Crystal record: ScGaO3 (C2/c)

This crystal was modelled from ScBiO3 (Cc) by replacing Bi by Ga.

PBEsol: plane-wave DFT (VASP), gave the structure
MACE-MPA-0: machine-learned potential, relaxed for itself
r2SCAN+rVV10: meta-GGA DFT (VASP), at the PBEsol geometry

Computing times, on virtual CPUs of a shared server
Method | k-points | One run
PBEsol (VASP) | 5×5×2 | 5 min on 2 CPUs
r2SCAN+rVV10 (VASP) | 5×5×2 | 6.1 min on 6 CPUs
MACE-MPA-0 | n/a | under 1 s on 1 CPU
One run is the wall time to compute the 20-atom cell from scratch, at fixed geometry with those k-points, plus any analysis of its bands, orbitals and charges, which differs between methods.

Property | PBEsol | MACE-MPA-0 | r2SCAN+rVV10
Band gap (eV) | 2.76 | n/a | 3.29
Formation energy (eV/atom) | −2.628 | −2.702 | n/a
Volume per atom (Å³) | 12.48 | 13.07 | n/a
Bulk modulus (GPa) | n/a | 111 | n/a
Harmonic-mean electron mass (m_e) | 0.452 | n/a | 0.467
Harmonic-mean hole mass (m_e) | 2.44 | n/a | 2.54

In PBEsol the gap is indirect; the valence edge is mainly O p; the conduction edge is mainly Ga s, O s and O p.

At 0 K, MACE-MPA-0 finds no imaginary vibration in a supercell of 80 atoms.

data_ScGaO3
_symmetry_space_group_name_H-M 'C2/c'
_symmetry_Int_Tables_number 15
_cell_length_a 9.634
_cell_length_b 5.968
_cell_length_c 9.716
_cell_angle_alpha 90
_cell_angle_beta 116.64
_cell_angle_gamma 90
loop_
_atom_site_label
_atom_site_fract_x
_atom_site_fract_y
_atom_site_fract_z
O1 0.3192 0.0386 0.6368
O2 0.3472 0.4674 0.1811
O3 0.0409 0.2125 0.0419
Sc1 0.25 0.25 0
Sc2 0 0.2557 0.25
Ga1 0.1294 0.0996 0.6281

Sc has 6 O at 2.01 to 2.24 Å; Ga has 4 O at 1.81 to 2.06 Å.